Relaxed structures: VZr2S6

In VZr2S6, a fraction x of the S atoms was replaced by Se. Every composition used one cell of 9 atoms with 6 of these sites, and the atoms and the lattice relaxed.

VZr2S6 (P-31m), spin-polarized, relaxed in r2SCAN+D3(BJ) (our DFT code):
{"group": "P-31m", "cell": {"a": 6.159, "c": 5.762}, "sites": [["S", "6k", 0, 0.3163, 0.2477], ["V", "1a", 0, 0, 0], ["Zr", "2c", "1/3", "2/3", 0]]}

VZr2S6 (P-31m), spin-polarized, relaxed in rVV10 (our DFT code):
{"group": "P-31m", "cell": {"a": 6.205, "c": 5.76}, "sites": [["S", "6k", 0, 0.3157, 0.2517], ["V", "1a", 0, 0, 0], ["Zr", "2c", "1/3", "2/3", 0]]}

VZr2S6 (P-31m), spin-polarized, relaxed in BEEF-vdW (VASP):
{"group": "P-31m", "cell": {"a": 6.189, "c": 6.209}, "sites": [["S", "6k", 0, 0.3159, 0.2319], ["V", "1a", 0, 0, 0], ["Zr", "2c", "1/3", "2/3", 0]]}

VZr2Se2S4 (C2/m), spin-polarized, relaxed in rVV10 (our DFT code):
{"group": "C2/m", "cell": {"a": 6.302, "b": 10.828, "c": 5.909, "beta": 90.22}, "sites": [["S", "8j", 0.1596, 0.1566, 0.758], ["Se", "4i", 0.1804, 0.5, 0.7251], ["V", "2a", 0, 0, 0], ["Zr", "4g", 0, 0.3292, 0]]}

VZr2Se3S3 (P1), spin-polarized, relaxed in rVV10 (our DFT code):
9
Lattice="6.2962 -0.0136 0.0621 -3.16 5.49 -0.0249 0.0578 0.0068 5.975" pbc="T T T"
V 3.097 5.46 0.04
S -1.16 5.473 1.395
Se 2.16 3.745 1.622
Se 5.285 1.76 1.658
Se -2.087 3.767 4.329
S 1.063 1.772 4.539
S 4.416 0.013 4.585
Zr 0.043 3.661 5.931
Zr 3.154 1.764 5.963

VZr2Se3S3 (P1), spin-polarized, relaxed in BEEF-vdW (VASP):
9
Lattice="6.2813 -0.0131 0.0527 -3.1521 5.4716 -0.0225 0.0459 0.0038 6.4289" pbc="T T T"
V 3.058 5.442 0.033
S -1.139 5.456 1.382
Se -1 1.769 1.594
Se 2.171 3.735 1.614
Se -2.087 3.743 4.783
S 4.403 0.009 5.04
S 1.053 1.766 5.006
Zr 3.124 1.76 6.408
Zr 0.012 3.645 6.383

VZr2Se3S3 (P1), spin-polarized, relaxed in HSE06+D3(BJ) (our DFT code):
9
Lattice="6.1442 -0.0129 0.0427 -3.0833 5.3831 -0.0235 0.0396 -0.0023 5.7785" pbc="T T T"
S -1.167 5.367 1.359
Se 5.152 1.71 1.61
Se 2.094 3.66 1.577
Se -2.046 3.663 4.165
S 1.019 1.719 4.347
S 4.31 -0.006 4.414
Zr 0.028 3.581 5.749
V 6.167 0.004 5.803
Zr 3.068 1.757 5.766

VZr2Se5S (Cm), spin-polarized, relaxed in rVV10 (our DFT code):
{"group": "Cm", "cell": {"a": 6.373, "b": 11.089, "c": 6.072, "beta": 90.51}, "sites": [["S", "2a", 0.3171, 0, 0.7653], ["Se", "2a", 0.1886, 0.5, 0.2585], ["Se", "4b", 0.1624, 0.1612, 0.2609], ["Se", "4b", 0.3421, 0.3417, 0.7349], ["V", "2a", 0.4975, 0.5, 0.9985], ["Zr", "4b", 0.4939, 0.1645, 0.9931]]}

VZr2Se5S (Cm), spin-polarized, relaxed in HSE06+D3(BJ) (our DFT code):
{"group": "Cm", "cell": {"a": 6.205, "b": 10.872, "c": 5.861, "beta": 90.1}, "sites": [["S", "2a", 0.3137, 0, 0.7623], ["Se", "2a", 0.1915, 0.5, 0.2597], ["Se", "4b", 0.1624, 0.1616, 0.2658], ["Se", "4b", 0.3431, 0.342, 0.7301], ["V", "2a", 0.4968, 0.5, 0.0023], ["Zr", "4b", 0.4935, 0.1659, 0.992]]}

VZr2Se6 (P-31m), spin-polarized, relaxed in rVV10 (our DFT code):
{"group": "P-31m", "cell": {"a": 6.42, "c": 6.118}, "sites": [["Se", "6k", 0, 0.3183, 0.2596], ["V", "1a", 0, 0, 0], ["Zr", "2c", "1/3", "2/3", 0]]}

VZr2Se6 (P-31m), spin-polarized, relaxed in BEEF-vdW (VASP):
{"group": "P-31m", "cell": {"a": 6.391, "c": 6.585}, "sites": [["Se", "6k", 0, 0.3184, 0.2407], ["V", "1a", 0, 0, 0], ["Zr", "2c", "1/3", "2/3", 0]]}

VZr2Se6 (P-31m), spin-polarized, relaxed in HSE06+D3(BJ) (our DFT code):
{"group": "P-31m", "cell": {"a": 6.269, "c": 5.871}, "sites": [["Se", "6k", 0, 0.3221, 0.267], ["V", "1a", 0, 0, 0], ["Zr", "2c", "1/3", "2/3", 0]]}
